Relaxed structures: Ti2TaWN4

Biaxial strain was applied to Ti2TaWN4 in the (0001) plane. Positive strain is tensile. The atoms and the rest of the lattice relaxed, so that the only stress is the imposed one.

Ti2TaWN4 (P3m1), -3% biaxial strain in the (0001) plane, relaxed in PBEsol (VASP):
{"group": "P3m1", "cell": {"a": 2.791, "c": 11.223}, "sites": [["N", "1c", "2/3", "1/3", 0.2554], ["N", "1c", "2/3", "1/3", 0.5006], ["N", "1c", "2/3", "1/3", 0.7493], ["N", "1c", "2/3", "1/3", 0.9946], ["Ta", "1a", 0, 0, 0.12], ["Ti", "1a", 0, 0, 0.6315], ["Ti", "1a", 0, 0, 0.8689], ["W", "1a", 0, 0, 0.3798]]}

Ti2TaWN4 (P3m1), -1.5% biaxial strain in the (0001) plane, relaxed in PBEsol (VASP):
{"group": "P3m1", "cell": {"a": 2.834, "c": 11.16}, "sites": [["N", "1c", "2/3", "1/3", 0.2551], ["N", "1c", "2/3", "1/3", 0.5], ["N", "1c", "2/3", "1/3", 0.7493], ["N", "1c", "2/3", "1/3", 0.9954], ["Ta", "1a", 0, 0, 0.1202], ["Ti", "1a", 0, 0, 0.6314], ["Ti", "1a", 0, 0, 0.869], ["W", "1a", 0, 0, 0.3796]]}

Ti2TaWN4 (P3m1), +1.5% biaxial strain in the (0001) plane, relaxed in PBEsol (VASP):
{"group": "P3m1", "cell": {"a": 2.921, "c": 11.046}, "sites": [["N", "1c", "2/3", "1/3", 0.2545], ["N", "1c", "2/3", "1/3", 0.4989], ["N", "1c", "2/3", "1/3", 0.7493], ["N", "1c", "2/3", "1/3", 0.9969], ["Ta", "1a", 0, 0, 0.1207], ["Ti", "1a", 0, 0, 0.6313], ["Ti", "1a", 0, 0, 0.869], ["W", "1a", 0, 0, 0.3794]]}

Ti2TaWN4 (P3m1), +3% biaxial strain in the (0001) plane, relaxed in PBEsol (VASP):
{"group": "P3m1", "cell": {"a": 2.964, "c": 10.995}, "sites": [["N", "1c", "2/3", "1/3", 0.2541], ["N", "1c", "2/3", "1/3", 0.4984], ["N", "1c", "2/3", "1/3", 0.7492], ["N", "1c", "2/3", "1/3", 0.9976], ["Ta", "1a", 0, 0, 0.1209], ["Ti", "1a", 0, 0, 0.6313], ["Ti", "1a", 0, 0, 0.869], ["W", "1a", 0, 0, 0.3794]]}

Ti2TaWN4 (P3m1), +3% biaxial strain in the (0001) plane, other dimensions held, relaxed in PBEsol (VASP):
{"group": "P3m1", "cell": {"a": 2.964, "c": 11.101}, "sites": [["N", "1c", "2/3", "1/3", 0.2544], ["N", "1c", "2/3", "1/3", 0.4976], ["N", "1c", "2/3", "1/3", 0.7493], ["N", "1c", "2/3", "1/3", 0.998], ["Ta", "1a", 0, 0, 0.1209], ["Ti", "1a", 0, 0, 0.6315], ["Ti", "1a", 0, 0, 0.8691], ["W", "1a", 0, 0, 0.3792]]}
